Relaxed structures: InGa5AlP7

In InGa5AlP7, one Ga atom in 10 (site 3 of 5) was replaced by B, Zn or Cd. All runs used one cell of 28 atoms, in which the atoms and the lattice relaxed.

InGa5AlP7 (Imm2), relaxed in r2SCAN:
{"group": "Imm2", "cell": {"a": 3.898, "b": 3.898, "c": 38.751}, "sites": [["Al", "2a", 0, 0, 0.9992], ["Ga", "2a", 0, 0, 0.1388], ["Ga", "2a", 0, 0, 0.2898], ["Ga", "2a", 0, 0, 0.4292], ["Ga", "2a", 0, 0, 0.5691], ["Ga", "2a", 0, 0, 0.8596], ["In", "2a", 0, 0, 0.7143], ["P", "2b", 0, 0.5, 0.0341], ["P", "2b", 0, 0.5, 0.1733], ["P", "2b", 0, 0.5, 0.3247], ["P", "2b", 0, 0.5, 0.4642], ["P", "2b", 0, 0.5, 0.6039], ["P", "2b", 0, 0.5, 0.7554], ["P", "2b", 0, 0.5, 0.8944]]}

InGa5AlP7 (Imm2), relaxed in r2SCAN+D3(BJ)-ATM:
{"group": "Imm2", "cell": {"a": 3.885, "b": 3.885, "c": 38.618}, "sites": [["Al", "2b", 0, 0.5, 0.9991], ["Ga", "2b", 0, 0.5, 0.1388], ["Ga", "2b", 0, 0.5, 0.2899], ["Ga", "2b", 0, 0.5, 0.4292], ["Ga", "2b", 0, 0.5, 0.5691], ["Ga", "2b", 0, 0.5, 0.8596], ["In", "2b", 0, 0.5, 0.7143], ["P", "2a", 0, 0, 0.0341], ["P", "2a", 0, 0, 0.1733], ["P", "2a", 0, 0, 0.3248], ["P", "2a", 0, 0, 0.4642], ["P", "2a", 0, 0, 0.6039], ["P", "2a", 0, 0, 0.7554], ["P", "2a", 0, 0, 0.8944]]}

InGa5AlP7 (Imm2), relaxed in HSE06:
{"group": "Imm2", "cell": {"a": 3.905, "b": 3.905, "c": 38.8}, "sites": [["Al", "2a", 0, 0, 0.9992], ["Ga", "2a", 0, 0, 0.1389], ["Ga", "2a", 0, 0, 0.2897], ["Ga", "2a", 0, 0, 0.4293], ["Ga", "2a", 0, 0, 0.5691], ["Ga", "2a", 0, 0, 0.8595], ["In", "2a", 0, 0, 0.7143], ["P", "2b", 0, 0.5, 0.034], ["P", "2b", 0, 0.5, 0.1735], ["P", "2b", 0, 0.5, 0.3246], ["P", "2b", 0, 0.5, 0.4644], ["P", "2b", 0, 0.5, 0.604], ["P", "2b", 0, 0.5, 0.7551], ["P", "2b", 0, 0.5, 0.8944]]}

B substituting for Ga (site 3 of 5) in InGa5AlP7 (Imm2), 1 in 10, relaxed in r2SCAN:
28
Lattice="3.8504 -3.8488 0 3.8504 3.8489 0 -1.9252 -1.9244 19.1757" pbc="T T T"
Al 0 0 0.06
Al 3.85 0 0.066
P 1.924 0.017 1.434
P 5.777 -0.017 1.434
Ga 1.925 -1.924 2.767
Ga 1.925 1.924 2.843
P 3.808 -1.924 4.169
P 3.893 1.924 4.169
Ga 0 0 5.534
Ga 3.85 0 5.535
P 5.776 -0.202 6.899
P 1.925 0.202 6.899
B 1.925 1.924 8.045
Ga 1.925 -1.924 8.066
P 4.074 -1.925 9.197
P 3.627 1.925 9.197
In 0 0 10.807
In 3.85 0 10.806
P 1.925 -3.811 12.415
P 1.926 -0.038 12.415
Ga 1.925 1.924 13.732
Ga 1.925 -1.924 13.799
P -0.014 -1.923 15.132
P 3.865 -1.926 15.132
Ga 0 0 16.501
Ga 3.85 0 16.493
P 1.921 -3.845 17.868
P 1.93 -0.004 17.868

B substituting for Ga (site 3 of 5) in InGa5AlP7 (Imm2), 1 in 10, relaxed in PBEsol:
28
Lattice="3.8399 -3.8381 0 3.8399 3.8382 0 -1.92 -1.9191 19.1096" pbc="T T T"
Al 0 0 0.06
Al 3.84 0 0.069
P 1.918 0.021 1.437
P 5.762 -0.021 1.437
Ga 1.92 -1.919 2.758
Ga 1.92 1.919 2.848
P 3.793 -1.919 4.165
P 3.887 1.919 4.165
Ga 0 0 5.527
Ga 3.84 0 5.527
P 5.76 -0.21 6.888
P 1.92 0.21 6.888
Ga 1.92 -1.919 8.041
B 1.92 1.919 8.022
P 4.071 -1.919 9.159
P 3.609 1.919 9.159
In 0 0 10.761
In 3.84 0 10.759
P 1.919 -3.796 12.361
P 1.921 -0.042 12.361
Ga 1.92 -1.919 13.749
Ga 1.92 1.919 13.669
P -0.018 -1.917 15.072
P 3.857 -1.921 15.072
Ga 0 0 16.44
Ga 3.84 0 16.429
P 1.914 -3.833 17.801
P 1.926 -0.005 17.801

B substituting for Ga (site 3 of 5) in InGa5AlP7 (Imm2), 1 in 10, relaxed in r2SCAN+D3(BJ)-ATM:
28
Lattice="3.8367 -3.8353 0 3.8368 3.8353 0 -1.9184 -1.9176 19.1119" pbc="T T T"
Al 0 0 0.06
Al 3.837 0 0.067
P 1.917 0.018 1.43
P 5.757 -0.018 1.43
Ga 1.918 -1.918 2.757
Ga 1.918 1.918 2.835
P 3.793 -1.917 4.156
P 3.88 1.917 4.156
Ga 0 0 5.516
Ga 3.837 0 5.516
P 5.755 -0.201 6.876
P 1.918 0.201 6.876
Ga 1.918 -1.918 8.039
B 1.918 1.918 8.017
P 4.059 -1.918 9.165
P 3.614 1.918 9.165
In 0 0 10.77
In 3.837 0 10.769
P 1.918 -3.797 12.374
P 1.919 -0.038 12.374
Ga 1.918 1.918 13.685
Ga 1.918 -1.918 13.755
P -0.015 -1.916 15.082
P 3.852 -1.919 15.082
Ga 0 0 16.446
Ga 3.837 0 16.438
P 1.914 -3.831 17.808
P 1.923 -0.004 17.808

B substituting for Ga (site 3 of 5) in InGa5AlP7 (Imm2), 1 in 10, relaxed in HSE06:
28
Lattice="3.854 -3.8531 0 3.854 3.8531 0 -1.927 -1.9265 19.1923" pbc="T T T"
Al 0 0 0.06
Al 3.854 0 0.066
P 1.926 0.018 1.433
P 5.782 -0.018 1.433
Ga 1.927 -1.927 2.768
Ga 1.927 1.927 2.847
P 3.81 -1.926 4.177
P 3.898 1.926 4.177
Ga 0 0 5.547
Ga 3.854 0 5.547
P 5.781 -0.209 6.917
P 1.927 0.209 6.917
Ga 1.927 -1.927 8.077
B 1.927 1.927 8.06
P 4.082 -1.927 9.208
P 3.626 1.927 9.208
In 0 0 10.811
In 3.854 0 10.81
P 1.926 -3.814 12.413
P 1.928 -0.039 12.413
Ga 1.927 1.927 13.735
Ga 1.927 -1.927 13.804
P -0.015 -1.925 15.14
P 3.869 -1.928 15.14
Ga 0 0 16.515
Ga 3.854 0 16.507
P 1.922 -3.849 17.886
P 1.932 -0.004 17.886

Zn substituting for Ga (site 3 of 5) in InGa5AlP7 (Imm2), 1 in 10, relaxed in r2SCAN:
28
Lattice="3.8838 -3.886 0 3.8838 3.8859 0 -1.9419 -1.943 19.4608" pbc="T T T"
Al 0 0 0.04
Al 3.884 0 0.039
P 1.942 -0.003 1.395
P 5.825 0.003 1.395
Ga 1.942 -1.943 2.769
Ga 1.942 1.943 2.756
P 3.891 -1.943 4.111
P 3.876 1.943 4.111
Ga 0 0 5.48
Ga 3.884 0 5.48
P 1.942 0.005 6.821
P 5.826 -0.005 6.821
Ga 1.942 -1.943 8.167
Zn 1.942 1.943 8.16
P 3.89 -1.943 9.505
P 3.877 1.943 9.505
In 0 0 11.094
In 3.884 0 11.094
P 1.942 -3.891 12.723
P 1.942 0.005 12.723
Ga 1.942 -1.943 14.056
Ga 1.942 1.943 14.066
P 0.002 -1.943 15.423
P 3.882 -1.943 15.423
Ga 0 0 16.778
Ga 3.884 0 16.779
P 1.943 -3.887 18.138
P 1.941 0.001 18.138

Zn substituting for Ga (site 3 of 5) in InGa5AlP7 (Imm2), 1 in 10, relaxed in PBEsol:
28
Lattice="3.8724 -3.8751 0 3.8719 3.8747 0 -1.936 -1.9373 19.4007" pbc="T T T"
Al 0 0 0.04
Al 3.872 0 0.039
P 1.936 -0.004 1.397
P 5.808 0.003 1.397
Ga 1.936 -1.938 2.767
Ga 1.936 1.937 2.752
P 3.88 -1.938 4.106
P 3.865 1.937 4.106
Ga 0 0 5.471
Ga 3.872 0 5.471
P 1.936 0.01 6.811
P 5.808 -0.01 6.811
Ga 1.936 -1.938 8.147
Zn 1.936 1.937 8.137
P 3.886 -1.938 9.472
P 3.858 1.937 9.472
In 0 0 11.055
In 3.872 0 11.055
P 1.936 -3.88 12.674
P 1.936 0.005 12.674
Ga 1.936 -1.938 14.005
Ga 1.936 1.937 14.016
P 0.002 -1.938 15.369
P 3.87 -1.937 15.369
Ga 0 0 16.721
Ga 3.872 0 16.722
P 1.937 -3.876 18.077
P 1.935 0.001 18.077

Zn substituting for Ga (site 3 of 5) in InGa5AlP7 (Imm2), 1 in 10, relaxed in r2SCAN+D3(BJ)-ATM:
28
Lattice="3.8697 -3.8718 0 3.8697 3.8717 0 -1.9349 -1.9359 19.3954" pbc="T T T"
Al 0 0 0.04
Al 3.87 0 0.039
P 1.935 -0.003 1.392
P 5.804 0.003 1.392
Ga 1.935 1.936 2.747
Ga 1.935 -1.936 2.761
P 3.877 -1.936 4.098
P 3.862 1.936 4.098
Ga 0 0 5.462
Ga 3.87 0 5.462
P 1.935 0.005 6.798
P 5.805 -0.005 6.798
Ga 1.935 -1.936 8.139
Zn 1.935 1.936 8.131
P 3.877 -1.936 9.471
P 3.862 1.936 9.471
In 0 0 11.056
In 3.87 0 11.056
P 1.935 -3.877 12.68
P 1.935 0.005 12.68
Ga 1.935 -1.936 14.009
Ga 1.935 1.936 14.02
P 0.002 -1.936 15.372
P 3.868 -1.936 15.372
Ga 0 0 16.722
Ga 3.87 0 16.723
P 1.936 -3.872 18.077
P 1.934 0.001 18.077

Zn substituting for Ga (site 3 of 5) in InGa5AlP7 (Imm2), 1 in 10, relaxed in HSE06:
28
Lattice="3.9009 -3.8907 0 3.9009 3.8907 0 -1.9505 -1.9453 19.4667" pbc="T T T"
Al 0 0 0.039
Al 3.901 0 0.038
P 1.951 -0.004 1.386
P 5.851 0.004 1.386
Ga 1.95 -1.945 2.766
Ga 1.95 1.945 2.75
P 3.909 -1.945 4.103
P 3.893 1.945 4.103
Ga 0 0 5.481
Ga 3.901 0 5.481
P 1.95 -0.004 6.815
P 5.851 0.004 6.815
Ga 1.95 -1.945 8.189
Zn 1.95 1.945 8.179
P 3.901 -1.945 9.521
P 3.901 1.945 9.521
In 0 0 11.108
In 3.901 0 11.109
P 1.951 -3.897 12.72
P 1.95 0.006 12.72
Ga 1.95 -1.945 14.057
Ga 1.95 1.945 14.069
P 0.002 -1.946 15.426
P 3.898 -1.945 15.426
Ga 0 0 16.784
Ga 3.901 0 16.786
P 1.951 -3.891 18.144
P 1.95 0.001 18.144

Cd substituting for Ga (site 3 of 5) in InGa5AlP7 (Imm2), 1 in 10, relaxed in r2SCAN:
28
Lattice="3.9022 -3.9072 0 3.902 3.9071 0 -1.951 -1.9535 19.6029" pbc="T T T"
Al 0 0 0.022
Al 3.902 0 0.019
P 1.952 -0.01 1.369
P 5.852 0.009 1.369
Ga 1.951 1.954 2.708
Ga 1.951 -1.954 2.751
P 3.927 -1.954 4.072
P 3.878 1.954 4.072
Ga 0 0 5.437
Ga 3.902 0 5.437
P 1.951 -0.086 6.762
P 5.853 0.086 6.762
Ga 1.951 -1.954 8.22
Cd 1.951 1.954 8.236
P 0.103 -1.954 9.696
P 3.799 -1.953 9.696
In 0 0 11.261
In 3.902 0 11.262
P 1.952 -3.928 12.88
P 1.951 0.02 12.88
Ga 1.951 -1.954 14.193
Ga 1.951 1.954 14.23
P 0.007 -1.954 15.567
P 3.895 -1.953 15.567
Ga 0 0 16.913
Ga 3.902 0 16.917
P 1.954 -3.909 18.269
P 1.949 0.002 18.269

Cd substituting for Ga (site 3 of 5) in InGa5AlP7 (Imm2), 1 in 10, relaxed in PBEsol:
28
Lattice="3.893 -3.8966 0 3.8924 3.8961 0 -1.9462 -1.948 19.5153" pbc="T T T"
Al 0 0 0.024
Al 3.893 0 0.02
P 1.947 -0.011 1.371
P 5.838 0.01 1.371
Ga 1.946 -1.948 2.75
Ga 1.946 1.948 2.703
P 3.917 -1.949 4.065
P 3.868 1.948 4.065
Ga 0 0 5.425
Ga 3.893 0 5.425
P 1.947 -0.079 6.747
P 5.839 0.078 6.747
Ga 1.946 -1.948 8.19
Cd 1.946 1.948 8.199
P 0.091 -1.949 9.641
P 3.802 -1.948 9.641
In 0 0 11.201
In 3.893 0 11.202
P 1.947 -3.917 12.81
P 1.946 0.02 12.81
Ga 1.946 -1.948 14.119
Ga 1.946 1.948 14.158
P 0.008 -1.949 15.49
P 3.885 -1.947 15.49
Ga 0 0 16.831
Ga 3.893 0 16.836
P 1.95 -3.899 18.184
P 1.943 0.002 18.184

Cd substituting for Ga (site 3 of 5) in InGa5AlP7 (Imm2), 1 in 10, relaxed in r2SCAN+D3(BJ)-ATM:
28
Lattice="3.8876 -3.8931 0 3.8874 3.893 0 -1.9437 -1.9465 19.5369" pbc="T T T"
Al 0 0 0.022
Al 3.887 0 0.019
P 1.945 -0.01 1.366
P 5.83 0.01 1.366
Ga 1.944 -1.947 2.743
Ga 1.944 1.946 2.698
P 3.912 -1.947 4.058
P 3.863 1.947 4.058
Ga 0 0 5.419
Ga 3.887 0 5.418
P 1.944 -0.085 6.739
P 5.831 0.085 6.739
Ga 1.944 -1.947 8.19
Cd 1.944 1.946 8.207
P 0.103 -1.947 9.662
P 3.785 -1.946 9.662
In 0 0 11.223
In 3.887 0 11.224
P 1.944 -3.914 12.838
P 1.943 0.021 12.838
Ga 1.944 -1.947 14.146
Ga 1.944 1.946 14.183
P 0.008 -1.947 15.515
P 3.88 -1.946 15.515
Ga 0 0 16.856
Ga 3.887 0 16.861
P 1.946 -3.895 18.208
P 1.941 0.002 18.208

Cd substituting for Ga (site 3 of 5) in InGa5AlP7 (Imm2), 1 in 10, relaxed in HSE06:
28
Lattice="3.9153 -3.9062 0 3.9152 3.9061 0 -1.9576 -1.9531 19.6379" pbc="T T T"
Al 0 0 0.019
Al 3.915 0 0.016
P 1.958 -0.01 1.362
P 5.872 0.01 1.362
Ga 1.958 -1.953 2.749
Ga 1.958 1.953 2.705
P 3.94 -1.953 4.072
P 3.89 1.953 4.072
Ga 0 0 5.446
Ga 3.915 0 5.446
P 1.958 -0.096 6.772
P 5.873 0.096 6.772
Ga 1.958 -1.953 8.275
Cd 1.958 1.953 8.263
P 0.094 -1.953 9.723
P 3.822 -1.953 9.723
In 0 0 11.288
In 3.915 0 11.289
P 1.958 -3.925 12.895
P 1.957 0.019 12.895
Ga 1.958 -1.953 14.217
Ga 1.958 1.953 14.251
P 0.007 -1.954 15.592
P 3.908 -1.952 15.592
Ga 0 0 16.944
Ga 3.915 0 16.949
P 1.96 -3.908 18.303
P 1.955 0.002 18.303
